Relaxed structures: Ba2LuIrO6

In Ba2LuIrO6, one Ir atom in 4 was replaced by Pt or Pb. All runs used one cell of 40 atoms, in which the atoms and the lattice relaxed.

Pt substituting for Ir in Ba2LuIrO6 (Fm-3m), 1 in 4, spin-polarized, relaxed in r2SCAN:
{"group": "Pm-3m", "cell": {"a": 8.29}, "sites": [["Ba", "8g", 0.2527, 0.2527, 0.2527], ["Ir", "3d", 0, 0, 0.5], ["Lu", "1a", 0, 0, 0], ["Lu", "3c", 0, 0.5, 0.5], ["O", "6e", 0, 0, 0.2627], ["O", "6f", 0.2571, 0.5, 0.5], ["O", "12h", 0, 0.2358, 0.5], ["Pt", "1b", 0.5, 0.5, 0.5]]}

Pt substituting for Ir in Ba2LuIrO6 (Fm-3m), 1 in 4, spin-polarized, relaxed in PBEsol:
{"group": "Pm-3m", "cell": {"a": 8.238}, "sites": [["Ba", "8g", 0.2524, 0.2524, 0.2524], ["Ir", "3d", 0, 0, 0.5], ["Lu", "1a", 0, 0, 0], ["Lu", "3c", 0, 0.5, 0.5], ["O", "6e", 0, 0, 0.2624], ["O", "6f", 0.2576, 0.5, 0.5], ["O", "12h", 0, 0.2366, 0.5], ["Pt", "1b", 0.5, 0.5, 0.5]]}

Pb substituting for Ir in Ba2LuIrO6 (Fm-3m), 1 in 4, spin-polarized, relaxed in r2SCAN:
{"group": "Pm-3m", "cell": {"a": 8.367}, "sites": [["Ba", "8g", 0.2503, 0.2503, 0.2503], ["Ir", "3d", 0, 0, 0.5], ["Lu", "1a", 0, 0, 0], ["Lu", "3c", 0, 0.5, 0.5], ["O", "6e", 0, 0, 0.2626], ["O", "6f", 0.2476, 0.5, 0.5], ["O", "12h", 0, 0.2339, 0.5], ["Pb", "1b", 0.5, 0.5, 0.5]]}

Pb substituting for Ir in Ba2LuIrO6 (Fm-3m), 1 in 4, spin-polarized, relaxed in PBEsol:
{"group": "Pm-3m", "cell": {"a": 8.321}, "sites": [["Ba", "8g", 0.2503, 0.2503, 0.2503], ["Ir", "3d", 0, 0, 0.5], ["Lu", "1a", 0, 0, 0], ["Lu", "3c", 0, 0.5, 0.5], ["O", "6e", 0, 0, 0.2624], ["O", "6f", 0.2472, 0.5, 0.5], ["O", "12h", 0, 0.2346, 0.5], ["Pb", "1b", 0.5, 0.5, 0.5]]}
